Trigonal B5P3Sb2 from first principles

This crystal was modelled from B5P3As2 (R3m; itself made from BP by substitution) by replacing As by Sb.

We optimised the atoms and lattice with plane-wave r2SCAN in VASP, keeping the symmetry. We then ran the hybrid PBE0 (VASP) on the result. For comparison we relaxed it with PBEsol (VASP).

Computing times, on virtual CPUs of a shared AMD EPYC server
Method | k-points | One run
r2SCAN (VASP) | 10×10×10 | 5.9 min on 2 CPUs
PBEsol (VASP) | 10×10×10 | 4.8 min on 1 CPU
PBE0 (VASP) | 6×6×6 | 11 min on 16 CPUs
One run is the wall time to compute the 10-atom cell from scratch, at fixed geometry with those k-points, plus any analysis of its bands, orbitals and charges, which differs between methods.

The PBE0 k-mesh misses a band edge, which was reached by a step of 0.14 eV along the r2SCAN bands. The formation energy's elemental references include orthorhombic P.

The crystal is trigonal (R3m). Its primitive cell in fractional coordinates:
a, b, c = 3.418, 3.418, 14.154 Å; α, β, γ = 96.93°, 96.93°, 60°
B 0.0035 0.0035 0.0106
B 0.3971 0.3971 0.1914
B 0.806 0.806 0.4181
B 0.2001 0.2001 0.6003
B 0.5945 0.5945 0.7836
P 0.0493 0.0493 0.1479
P 0.8518 0.8518 0.5553
P 0.2468 0.2468 0.7404
Sb 0.4517 0.4517 0.355
Sb 0.6492 0.6492 0.9475

At 0 K, the machine-learned potential PET-OMAD-S finds no imaginary vibration in a supercell of 40 atoms.

Band gap (eV): r2SCAN gives 0.42, PBE0 gives 1.55, PBEsol gives 0.17
Formation energy (eV/atom): r2SCAN gives 0.002, PBEsol gives 0.045
Volume per atom (Å³): r2SCAN gives 14.18, PBEsol gives 14.03
Harmonic-mean electron mass (m_e): r2SCAN gives 0.314
Harmonic-mean hole mass (m_e): r2SCAN gives 0.26

In r2SCAN the gap is indirect; the valence edge is mainly B p and Sb p.